Relaxed structures: ZrTaCr2O8

One point defect at a time was put into ZrTaCr2O8: O vacancy (next to 2 Cr and 1 Zr); Cr vacancy. The perfect cell has 24 atoms. Its lattice was held, and the atoms relaxed.

A neutral O vacancy (next to 2 Cr and 1 Zr) in ZrTaCr2O8 (Cmmm), 24-atom cell, spin-polarized, relaxed in r2SCAN:
{"group": "Imm2", "cell": {"a": 6.534, "b": 12.324, "c": 6.545}, "sites": [["Cr", "4d", 0, 0.1448, 0.0047], ["Cr", "4d", 0, 0.3805, 0.0108], ["O", "2a", 0, 0, 0.128], ["O", "2b", 0, 0.5, 0.1975], ["O", "2b", 0, 0.5, 0.817], ["O", "4d", 0, 0.2521, 0.2027], ["O", "4d", 0, 0.2589, 0.8083], ["O", "8e", 0.1943, 0.1236, 0.5107], ["O", "8e", 0.2021, 0.3663, 0.4968], ["Ta", "4d", 0, 0.2484, 0.5127], ["Zr", "2a", 0, 0, 0.4257], ["Zr", "2b", 0, 0.5, 0.5051]]}

A neutral O vacancy (next to 2 Cr and 1 Zr) in ZrTaCr2O8 (Cmmm), 24-atom cell, spin-polarized, relaxed in PBEsol:
{"group": "Imm2", "cell": {"a": 6.514, "b": 12.271, "c": 6.51}, "sites": [["Cr", "4d", 0, 0.1445, 0.9933], ["Cr", "4d", 0, 0.3805, 0.9896], ["O", "2a", 0, 0, 0.8744], ["O", "2b", 0, 0.5, 0.1821], ["O", "2b", 0, 0.5, 0.8049], ["O", "4d", 0, 0.2543, 0.7991], ["O", "4d", 0, 0.2587, 0.1896], ["O", "8e", 0.1959, 0.1235, 0.4907], ["O", "8e", 0.2031, 0.3668, 0.5016], ["Ta", "4d", 0, 0.2482, 0.4871], ["Zr", "2a", 0, 0, 0.5751], ["Zr", "2b", 0, 0.5, 0.4948]]}

A neutral Cr vacancy in ZrTaCr2O8 (Cmmm), 24-atom cell, spin-polarized, relaxed in r2SCAN:
23
Lattice="0 -6.545 0 -6.5339 0 0 3.2669 3.2725 -6.1617" pbc="T T T"
Zr 0 -3.272 -6.14
O 0 -1.267 -5.721
O 0 1.267 -5.721
Cr -3.267 -3.272 -4.562
O -1.349 -3.272 -4.566
O 1.349 -3.272 -4.566
O -1.913 0 -4.555
Cr 0 0 -4.638
O 1.913 0 -4.555
O -3.267 -4.598 -3.476
O -3.267 -1.947 -3.476
O 0 -1.224 -3.06
Ta -3.267 0 -3.134
O 0 1.224 -3.06
Ta 0 -3.272 -2.997
O -5.246 -3.272 -1.63
O -1.288 -3.272 -1.63
O -4.563 0 -1.634
O -1.971 0 -1.634
Cr 0 0 -1.54
Zr 0 -3.272 -0.09
O 0 -5.377 -0.007
O 0 -1.168 -0.007

A neutral Cr vacancy in ZrTaCr2O8 (Cmmm), 24-atom cell, spin-polarized, relaxed in PBEsol:
23
Lattice="0 -6.5099 0 -6.5138 0 0 3.2569 3.255 -6.1353" pbc="T T T"
Zr 0 -3.255 -6.116
O 0 -1.263 -5.707
O 0 1.263 -5.707
Cr -3.257 -3.255 -4.55
Cr 0 0 -4.618
O -1.347 -3.255 -4.548
O 1.347 -3.255 -4.548
O -1.899 0 -4.535
O 1.899 0 -4.535
O -3.257 -4.573 -3.457
O -3.257 -1.937 -3.457
Ta -3.257 0 -3.117
Ta 0 -3.255 -2.986
O 0 -1.211 -3.039
O 0 1.211 -3.039
O -5.225 -3.255 -1.614
O -1.289 -3.255 -1.614
O -4.562 0 -1.624
O -1.952 0 -1.624
Cr 0 0 -1.53
Zr 0 -3.255 -0.089
O 0 -5.356 -0.017
O 0 -1.154 -0.017
